Relaxed structures from a DFT study of K on Bi's site in SrBi2Ta2O9 (Cmc21)

They can include metastable forms and reference structures, such as a clean host or a free molecule. Learned potentials proposed many of the starting structures, and made any amorphous part.

A periodic cell (16 Bi, 72 O, 8 Sr and 16 Ta atoms), relaxed in DD-RSH-CAM:
112
Lattice="0 0 -11.1166 0 11.1055 -5.5583 12.5713 -2.7764 0" pbc="T T T"
O 10.51 8.34 -15.518
O 6.229 8.497 -15.132
O 8.675 4.504 -14.176
O 3.889 7.295 -14.172
O 12.567 3.913 -14.131
Ta 10.509 4.155 -14.042
Ta 2.06 6.934 -14.042
Sr 12.567 6.936 -14.039
Bi 5.013 3.952 -13.406
Bi 7.526 6.734 -13.429
Bi 5.022 9.508 -13.412
O 10.516 2.714 -12.743
O 2.051 5.492 -12.746
O 10.886 5.5 -12.689
O 1.672 8.277 -12.691
O 10.503 8.267 -12.742
O 6.216 2.572 -12.359
O 6.34 5.349 -12.368
O 6.222 8.131 -12.36
O 8.676 1 -11.39
O 3.888 3.776 -11.397
O 8.672 6.533 -11.378
O 12.568 7.147 -11.354
O 3.886 9.325 -11.39
Sr 12.569 -1.427 -11.26
Ta 10.505 1.355 -11.263
O 12.57 1.594 -11.347
Ta 2.05 4.135 -11.26
Sr 12.567 4.128 -11.261
Ta 10.501 6.908 -11.264
Ta 2.052 9.687 -11.262
Bi 7.544 -1.207 -10.637
Bi 5.025 1.573 -10.634
Bi 7.544 4.362 -10.635
Bi 5.012 7.128 -10.628
O 2.053 0.01 -9.96
O 10.516 2.788 -9.962
O 2.05 5.563 -9.961
O 10.511 8.339 -9.96
O 10.892 0.003 -9.912
O 1.675 2.777 -9.914
O 10.897 5.555 -9.914
O 1.67 8.33 -9.913
O 6.343 0.167 -9.58
O 6.222 2.946 -9.575
O 6.34 5.726 -9.581
O 6.212 8.508 -9.576
O 12.568 -1.642 -8.57
O 8.677 -1.041 -8.614
O 3.89 1.741 -8.607
O 12.568 3.913 -8.565
O 8.679 4.526 -8.613
O 3.887 7.287 -8.617
Ta 10.508 -1.396 -8.483
Ta 2.059 1.381 -8.482
Sr 12.567 1.386 -8.48
Ta 10.51 4.159 -8.483
Ta 2.053 6.934 -8.483
Sr 12.568 6.94 -8.48
Bi 7.534 1.181 -7.866
Bi 5.028 3.956 -7.858
Bi 7.541 6.728 -7.857
Bi 5.036 9.512 -7.861
O 2.055 -0.061 -7.185
O 10.507 2.713 -7.188
O 2.055 5.493 -7.187
O 10.511 8.27 -7.186
O 10.892 -0.052 -7.132
O 1.67 2.724 -7.133
O 10.892 5.5 -7.13
O 1.676 8.279 -7.132
O 6.34 -0.196 -6.802
O 6.224 2.577 -6.805
O 6.338 5.36 -6.8
O 6.227 8.136 -6.796
O 8.676 0.991 -5.83
O 12.567 1.595 -5.788
O 3.889 3.773 -5.842
O 8.678 6.551 -5.838
O 12.564 7.146 -5.786
O 3.89 9.324 -5.822
Sr 12.567 -1.426 -5.701
Ta 10.505 1.356 -5.705
Ta 2.056 4.135 -5.706
Sr 12.568 4.126 -5.7
Ta 10.511 6.911 -5.704
Ta 2.061 9.685 -5.702
Bi 7.537 -1.198 -5.083
Bi 5.017 1.576 -5.077
Bi 7.543 4.346 -5.075
Bi 5.027 7.131 -5.089
O 2.043 0.007 -4.399
O 10.89 0.003 -4.358
O 1.676 2.778 -4.356
O 10.511 2.787 -4.406
O 2.051 5.562 -4.402
O 10.886 5.555 -4.355
O 1.671 8.332 -4.356
O 6.336 0.171 -4.017
O 6.219 2.949 -4.019
O 6.354 5.738 -4.024
O 8.673 -1.033 -3.057
O 3.885 1.728 -3.056
O 12.564 -1.636 -3.015
Ta 10.504 -1.395 -2.925
Ta 2.051 1.38 -2.923
Sr 12.564 1.384 -2.925
Bi 7.538 1.182 -2.302
O 2.047 -0.061 -1.624
O 10.89 -0.052 -1.572
O 1.675 2.727 -1.576
O 6.344 -0.197 -1.245

A periodic cell (15 Bi, 1 K, 72 O, 8 Sr and 16 Ta atoms, charge +4), relaxed in HSE06:
112
Lattice="0 0 -11.1166 0 11.1055 -5.5583 12.5713 -2.7764 0" pbc="T T T"
O 10.366 8.418 -15.475
O 1.66 8.386 -15.428
O 6.337 8.314 -15.188
O 8.64 4.588 -14.165
O 3.892 7.314 -14.212
O 12.556 3.931 -14.081
Ta 10.467 4.198 -14.017
Ta 2.034 6.964 -14.018
Sr 0.007 9.759 -13.987
Bi 7.528 6.958 -13.939
Bi 4.921 9.356 -13.459
O 10.479 2.741 -12.723
O 2.134 5.53 -12.703
O 10.854 5.551 -12.658
O 1.682 8.316 -12.654
O 10.353 8.343 -12.709
O 1.885 2.787 -12.598
O 6.247 7.911 -12.475
O 5.804 4.712 -12.309
O 5.077 3.676 -11.68
O 3.91 9.323 -11.411
O 8.638 0.972 -11.34
Sr 12.564 4.208 -11.25
O 0.066 4.424 -11.308
O 12.555 7.217 -11.338
Sr 0.041 1.418 -11.217
Ta 10.456 1.396 -11.233
Ta 1.982 4.21 -11.226
O 8.662 6.441 -11.211
Ta 10.485 6.946 -11.243
Ta 2.074 9.715 -11.246
K 4.542 1.192 -11.008
O 4.067 4.245 -10.868
Bi 7.581 -1.049 -10.718
Bi 7.86 4.439 -10.593
Bi 5.001 6.925 -10.63
O 10.476 2.876 -9.976
O 2.142 0.067 -9.92
O 10.943 0.08 -9.901
O 1.768 2.818 -9.852
O 2.072 5.633 -9.909
O 10.985 5.631 -9.889
O 1.704 8.393 -9.861
O 10.475 8.41 -9.919
O 6.36 5.559 -9.575
O 6.246 8.423 -9.644
O 6.303 0.002 -9.424
O 6.953 2.694 -9.096
O 8.773 4.717 -8.659
O 8.702 -0.626 -8.556
O 0.037 6.737 -8.552
O 3.957 7.311 -8.596
O 12.513 -1.607 -8.533
Ta 10.617 4.229 -8.454
Sr 0.03 9.779 -8.457
Ta 10.576 -1.326 -8.446
Ta 2.205 1.427 -8.433
O 3.985 1.717 -8.367
Sr 0.047 4.199 -8.439
Ta 2.092 6.986 -8.447
Bi 5.336 3.758 -8.059
Bi 5.043 9.457 -8.006
Bi 7.371 0.98 -7.914
Bi 7.627 6.681 -7.8
O 10.584 2.797 -7.185
O 2.051 -0.019 -7.143
O 10.971 -0.002 -7.09
O 1.718 2.783 -7.064
O 2.103 5.542 -7.123
O 10.916 5.576 -7.086
O 1.694 8.331 -7.091
O 10.449 8.312 -7.147
O 6.446 5.236 -6.795
O 6.207 8.139 -6.835
O 6.277 -0.365 -6.712
O 6.286 2.373 -6.658
O 8.651 1.103 -6.21
O 3.924 9.262 -5.753
Sr 0.024 1.396 -5.673
Ta 10.523 1.409 -5.73
O 12.533 1.65 -5.713
Ta 2.093 4.167 -5.686
Sr 12.569 4.169 -5.653
O 8.649 6.515 -5.727
Ta 2.053 9.726 -5.656
O 0.003 10.022 -5.717
Ta 10.499 6.96 -5.645
O 3.941 3.862 -5.456
Bi 4.895 7.244 -5.294
Bi 7.554 -1.424 -5.192
Bi 5.033 1.353 -5.166
Bi 7.617 4.22 -5.101
O 2.086 0.06 -4.356
O 10.39 2.845 -4.41
O 2.036 5.599 -4.355
O 10.773 0.069 -4.344
O 1.661 2.829 -4.281
O 10.905 5.615 -4.306
O 6.435 0.076 -4.088
O 6.177 2.877 -3.998
O 6.261 5.592 -3.97
Bi 4.664 4.142 -3.204
O 3.948 1.793 -3.057
O 8.644 -0.927 -2.969
O 12.563 -1.544 -2.919
Ta 10.546 -1.369 -2.887
Ta 2.12 1.417 -2.916
Sr 12.549 1.419 -2.935
Bi 7.687 0.938 -2.485
O 2.127 -0.006 -1.574
O 10.89 0.017 -1.538
O 6.365 -0.177 -1.309

A periodic cell (15 Bi, 1 K, 72 O, 8 Sr and 16 Ta atoms, charge +2, net moment 2 μB), relaxed in HSE06:
112
Lattice="0 0 -11.1166 0 11.1055 -5.5583 12.5713 -2.7764 0" pbc="T T T"
O 10.456 8.409 -15.465
O 1.688 8.39 -15.417
O 6.3 8.541 -15.267
O 3.916 7.384 -14.159
O 0.024 6.739 -14.144
Ta 10.462 4.211 -13.981
O 8.637 4.565 -13.962
Ta 2.034 6.972 -13.998
Sr 12.568 6.997 -14.008
Bi 7.515 6.842 -13.656
Bi 5.019 3.947 -13.462
Bi 4.966 9.536 -13.348
O 10.565 2.759 -12.695
O 2.018 5.53 -12.723
O 10.518 8.275 -12.694
O 1.737 2.738 -12.62
O 10.942 5.528 -12.627
O 1.684 8.303 -12.628
O 6.313 2.727 -12.383
O 6.344 5.499 -12.411
O 6.21 8.136 -12.398
O 8.651 1.122 -11.392
O 3.938 3.99 -11.434
O 8.668 6.489 -11.351
O 3.931 9.391 -11.416
K 4.181 1.247 -11.34
O 0.009 4.364 -11.262
Sr 0.006 1.409 -11.18
Ta 10.485 1.39 -11.214
Ta 2.11 4.184 -11.217
Sr -0.001 6.914 -11.197
Ta 10.546 6.943 -11.224
Ta 2.063 9.713 -11.223
O 0 9.945 -11.247
Bi 7.719 4.551 -11.04
Bi 5.053 6.976 -10.75
O 2.131 0.07 -9.918
O 6.352 1.138 -9.861
O 10.497 2.836 -9.915
O 2.066 5.635 -9.926
O 1.712 8.376 -9.851
O 10.49 8.377 -9.934
O 10.82 0.05 -9.841
O 6.228 2.316 -9.807
O 1.812 2.816 -9.849
O 10.868 5.587 -9.846
O 6.348 5.535 -9.711
O 6.244 8.34 -9.588
O 12.559 -1.571 -8.526
O 12.551 3.955 -8.48
Sr 0.008 4.177 -8.468
O 8.639 4.538 -8.546
O 3.935 7.31 -8.521
Ta 10.48 -1.352 -8.428
O 8.645 -0.976 -8.359
Ta 2.113 1.421 -8.41
Ta 10.491 4.174 -8.437
Ta 2.086 6.969 -8.435
Sr 12.565 6.955 -8.418
O 3.92 1.75 -8.254
Bi 7.563 6.505 -8.032
Bi 4.992 9.44 -7.981
Bi 4.918 3.837 -7.746
Bi 7.871 1.037 -7.607
O 2.068 5.507 -7.163
O 1.997 -0.062 -7.143
O 10.443 2.718 -7.134
O 1.635 2.776 -7.055
O 10.82 5.54 -7.052
O 1.674 8.313 -7.077
O 10.584 8.314 -7.138
O 10.902 0.004 -7.05
O 6.333 -0.145 -6.769
O 6.361 2.645 -6.752
O 6.288 5.36 -6.784
O 6.296 8.156 -6.837
O 3.929 3.839 -5.859
O 8.604 6.847 -5.825
O 3.903 9.329 -5.82
O 8.679 0.987 -5.685
Sr 0.007 1.373 -5.675
Ta 2.057 4.181 -5.665
O 0.001 4.467 -5.695
Ta 10.48 6.959 -5.656
O 12.567 7.193 -5.7
Ta 2.063 9.712 -5.656
Ta 10.583 1.408 -5.615
Sr 12.553 4.216 -5.649
Bi 7.617 9.343 -5.647
Bi 7.445 4.279 -5.178
Bi 5.082 1.446 -5.114
Bi 4.908 7.151 -5.077
Bi 7.569 -1.323 -4.981
O 2.114 0.055 -4.38
O 2.146 5.63 -4.389
O 10.902 0.052 -4.272
O 1.706 2.847 -4.299
O 10.466 2.852 -4.349
O 10.807 5.613 -4.292
O 6.254 2.893 -4.069
O 6.263 0.02 -3.975
O 6.295 5.74 -4.027
O 8.649 -1.164 -2.978
O 0.022 1.165 -2.996
O 3.935 1.743 -2.998
Ta 10.527 -1.372 -2.874
Ta 2.072 1.415 -2.907
Sr 0.011 4.206 -2.817
Bi 7.513 1.224 -2.181
O 2.088 -0.022 -1.586
O 10.869 -0.025 -1.515
O 6.373 -0.305 -1.165

A periodic cell (15 Bi, 1 K, 72 O, 8 Sr and 16 Ta atoms, charge +4), relaxed in DD-RSH-CAM:
112
Lattice="0 0 -11.1166 0 11.1055 -5.5583 12.5713 -2.7764 0" pbc="T T T"
O 10.399 8.408 -15.472
O 1.647 8.389 -15.448
O 6.322 8.285 -15.179
O 8.667 4.577 -14.188
O 3.856 7.333 -14.229
O 12.551 3.95 -14.089
Ta 10.486 4.202 -14.021
Ta 2.014 6.974 -14.023
Sr 0.008 9.768 -13.998
Bi 7.464 6.956 -13.927
Bi 4.905 9.36 -13.393
O 10.501 2.76 -12.714
O 2.1 5.56 -12.689
O 10.862 5.568 -12.672
O 1.669 8.338 -12.672
O 10.403 8.36 -12.699
O 1.85 2.811 -12.618
O 6.178 7.863 -12.48
O 5.735 4.745 -12.315
O 5.017 3.687 -11.753
O 3.881 9.366 -11.435
O 8.681 0.923 -11.348
Sr 12.57 4.212 -11.261
O 0.059 4.429 -11.303
O 12.556 7.213 -11.333
Ta 2.042 9.732 -11.253
Sr 0.044 1.42 -11.226
Ta 10.489 1.399 -11.236
Ta 1.973 4.217 -11.231
O 8.68 6.44 -11.2
Ta 10.498 6.948 -11.247
K 4.577 1.177 -10.979
O 4.036 4.195 -10.917
Bi 7.617 -1.041 -10.663
Bi 7.871 4.487 -10.588
Bi 5.01 6.904 -10.603
O 10.505 2.86 -9.965
O 2.119 0.062 -9.922
O 10.961 0.074 -9.915
O 1.749 2.821 -9.871
O 2.057 5.621 -9.899
O 10.994 5.627 -9.91
O 1.708 8.393 -9.881
O 10.493 8.401 -9.915
O 6.37 5.569 -9.588
O 6.208 8.437 -9.649
O 6.353 0.006 -9.4
O 7.023 2.667 -9.006
O 8.802 4.738 -8.692
O 8.729 -0.614 -8.571
O 0.037 6.762 -8.572
O 3.932 7.324 -8.584
O 12.516 -1.595 -8.546
Sr 0.046 4.214 -8.453
Ta 10.632 4.236 -8.462
Ta 2.076 6.994 -8.455
Sr 0.028 9.778 -8.473
Ta 10.596 -1.32 -8.448
Ta 2.179 1.438 -8.444
O 3.95 1.714 -8.394
Bi 5.383 3.696 -8.036
Bi 5.03 9.419 -7.952
Bi 7.4 0.955 -7.883
Bi 7.633 6.65 -7.744
O 10.617 2.825 -7.177
O 2.011 0.008 -7.136
O 10.982 0.012 -7.108
O 1.715 2.806 -7.08
O 2.051 5.571 -7.11
O 10.927 5.589 -7.107
O 10.48 8.336 -7.138
O 1.678 8.35 -7.11
O 6.497 5.169 -6.794
O 6.168 8.082 -6.832
O 6.342 -0.426 -6.712
O 6.244 2.291 -6.647
O 8.68 1.127 -6.24
O 3.903 9.256 -5.777
Sr 0.021 1.405 -5.692
Ta 10.548 1.417 -5.736
O 12.53 1.647 -5.715
Ta 2.08 4.175 -5.693
Sr 12.569 4.172 -5.667
O 8.679 6.507 -5.749
Ta 2.035 9.733 -5.667
O 0.003 10.018 -5.726
Ta 10.525 6.963 -5.649
O 3.912 3.884 -5.45
Bi 4.864 7.266 -5.252
Bi 7.556 -1.431 -5.132
Bi 5.049 1.331 -5.113
Bi 7.621 4.21 -5.049
O 10.776 0.065 -4.363
O 10.423 2.83 -4.399
O 2.057 0.06 -4.348
O 1.641 2.828 -4.299
O 2.006 5.595 -4.34
O 10.914 5.616 -4.321
O 6.481 0.093 -4.082
O 6.137 2.888 -4.006
O 6.27 5.572 -3.964
Bi 4.632 4.133 -3.226
O 3.91 1.821 -3.065
O 8.667 -0.932 -2.954
O 12.561 -1.538 -2.93
Ta 10.568 -1.368 -2.893
Ta 2.094 1.43 -2.922
Sr 12.551 1.431 -2.946
Bi 7.716 0.892 -2.437
O 2.1 0.02 -1.569
O 10.912 0.035 -1.561
O 6.401 -0.222 -1.286

A periodic cell (15 Bi, 1 K, 72 O, 8 Sr and 16 Ta atoms, charge +2, net moment 2 μB), relaxed in DD-RSH-CAM:
112
Lattice="0 0 -11.1166 0 11.1055 -5.5583 12.5713 -2.7764 0" pbc="T T T"
O 10.486 8.389 -15.466
O 1.68 8.373 -15.441
O 6.26 8.562 -15.268
O 3.892 7.362 -14.18
O 0.018 6.746 -14.146
Ta 10.494 4.212 -13.994
O 8.67 4.581 -14.033
Ta 2.021 6.972 -14.003
Sr 0.002 9.784 -14.021
Bi 7.524 6.809 -13.581
Bi 5.019 3.937 -13.407
Bi 4.99 9.523 -13.307
O 10.573 2.78 -12.693
O 10.943 5.54 -12.653
O 1.996 5.555 -12.706
O 1.678 8.321 -12.654
O 10.525 8.289 -12.691
O 1.715 2.753 -12.645
O 6.268 2.66 -12.395
O 6.4 5.43 -12.407
O 6.172 8.082 -12.387
O 8.683 1.123 -11.406
O 3.901 3.962 -11.444
O 8.689 6.473 -11.366
O 3.908 9.39 -11.416
K 4.17 1.212 -11.326
O 0.005 4.372 -11.279
O 12.562 7.162 -11.259
Sr 0.006 1.404 -11.184
Ta 10.508 1.394 -11.219
Ta 2.085 4.181 -11.223
Sr 0.002 6.918 -11.213
Ta 10.573 6.952 -11.231
Ta 2.055 9.717 -11.231
Bi 7.752 4.592 -10.964
Bi 5.05 7 -10.674
O 2.1 0.049 -9.913
O 10.841 0.043 -9.864
O 6.426 1.271 -9.875
O 6.1 2.395 -9.859
O 1.776 2.803 -9.874
O 10.519 2.825 -9.909
O 2.049 5.611 -9.912
O 10.877 5.577 -9.873
O 1.699 8.363 -9.878
O 10.509 8.361 -9.928
O 6.389 5.59 -9.702
O 6.212 8.385 -9.574
O 8.674 4.569 -8.557
O 12.553 -1.568 -8.525
O 12.556 3.965 -8.503
Sr 0.004 4.176 -8.473
O 3.911 7.324 -8.54
Ta 10.485 -1.347 -8.437
O 8.67 -0.97 -8.393
Ta 2.093 1.425 -8.419
Ta 10.519 4.178 -8.441
Ta 2.064 6.97 -8.446
Sr 12.566 6.96 -8.436
O 3.882 1.761 -8.288
Bi 7.598 6.483 -7.954
Bi 4.985 9.419 -7.928
Bi 4.935 3.807 -7.704
Bi 7.828 1.024 -7.593
O 1.976 -0.04 -7.127
O 10.9 0.012 -7.07
O 10.482 2.74 -7.13
O 1.63 2.791 -7.078
O 2.035 5.538 -7.144
O 10.853 5.547 -7.078
O 1.662 8.326 -7.104
O 10.604 8.325 -7.135
O 6.367 -0.207 -6.761
O 6.322 2.578 -6.75
O 6.332 5.314 -6.771
O 6.293 8.154 -6.815
O 3.901 3.844 -5.868
O 8.645 6.795 -5.841
O 3.876 9.329 -5.844
O 8.698 0.994 -5.711
Sr 0.006 1.38 -5.694
Ta 2.037 4.181 -5.673
Sr 12.559 4.202 -5.665
O -0.001 4.443 -5.709
Ta 10.511 6.958 -5.661
Ta 2.043 9.708 -5.664
O 0.002 9.962 -5.72
Ta 10.588 1.403 -5.626
Bi 7.587 9.34 -5.614
Bi 7.466 4.302 -5.099
Bi 5.077 1.459 -5.044
Bi 4.909 7.149 -5.024
Bi 7.565 -1.31 -4.929
O 2.085 0.032 -4.366
O 2.098 5.602 -4.371
O 10.906 0.042 -4.293
O 1.699 2.83 -4.323
O 10.502 2.833 -4.347
O 10.842 5.604 -4.319
O 6.218 2.936 -4.066
O 6.285 0.049 -3.962
O 6.332 5.777 -4.017
O 8.674 -1.161 -2.98
O 0.021 1.171 -3.009
O 3.91 1.741 -3.01
Ta 10.542 -1.369 -2.877
Ta 2.051 1.415 -2.912
Sr 0.011 4.209 -2.836
Bi 7.518 1.215 -2.145
O 2.068 0.001 -1.574
O 10.886 -0.017 -1.534
O 6.399 -0.32 -1.144
